Relaxed structures: TaNb2TiCo8

A uniaxial stress strained TaNb2TiCo8 along [0001]. Positive strain is tensile. The atoms and the rest of the lattice relaxed, so that the only stress is the imposed one.

TaNb2TiCo8 (P3m1), +0.5% uniaxial strain along [0001], spin-polarized, relaxed in PBE (VASP):
{"group": "P3m1", "cell": {"a": 4.747, "c": 7.741}, "sites": [["Co", "1a", 0, 0, 0.4984], ["Co", "1a", 0, 0, 0.9982], ["Co", "3d", 0.1692, 0.3384, 0.7493], ["Co", "3d", 0.3375, 0.1688, 0.2502], ["Nb", "1b", "1/3", "2/3", 0.0698], ["Nb", "1c", "2/3", "1/3", 0.5622], ["Ta", "1c", "2/3", "1/3", 0.9344], ["Ti", "1b", "1/3", "2/3", 0.4384]]}

TaNb2TiCo8 (P3m1), +1% uniaxial strain along [0001], spin-polarized, relaxed in PBE (VASP):
{"group": "P3m1", "cell": {"a": 4.741, "c": 7.779}, "sites": [["Co", "1a", 0, 0, 0.4984], ["Co", "1a", 0, 0, 0.9982], ["Co", "3d", 0.1691, 0.3382, 0.7493], ["Co", "3d", 0.3373, 0.1686, 0.2502], ["Nb", "1b", "1/3", "2/3", 0.0702], ["Nb", "1c", "2/3", "1/3", 0.5625], ["Ta", "1c", "2/3", "1/3", 0.934], ["Ti", "1b", "1/3", "2/3", 0.438]]}

TaNb2TiCo8 (P3m1), +1.5% uniaxial strain along [0001], spin-polarized, relaxed in PBE (VASP):
{"group": "P3m1", "cell": {"a": 4.734, "c": 7.818}, "sites": [["Co", "1a", 0, 0, 0.4985], ["Co", "1a", 0, 0, 0.9982], ["Co", "3d", 0.169, 0.3379, 0.7493], ["Co", "3d", 0.3371, 0.1686, 0.2503], ["Nb", "1b", "1/3", "2/3", 0.0705], ["Nb", "1c", "2/3", "1/3", 0.5628], ["Ta", "1c", "2/3", "1/3", 0.9336], ["Ti", "1b", "1/3", "2/3", 0.4376]]}

TaNb2TiCo8 (P3m1), +1.5% uniaxial strain along [0001], other dimensions held, spin-polarized, relaxed in PBE (VASP):
{"group": "P3m1", "cell": {"a": 4.754, "c": 7.818}, "sites": [["Co", "1a", 0, 0, 0.4984], ["Co", "1a", 0, 0, 0.9983], ["Co", "3d", 0.169, 0.3381, 0.7494], ["Co", "3d", 0.3373, 0.1686, 0.2502], ["Nb", "1b", "1/3", "2/3", 0.0699], ["Nb", "1c", "2/3", "1/3", 0.5627], ["Ta", "1c", "2/3", "1/3", 0.934], ["Ti", "1b", "1/3", "2/3", 0.438]]}
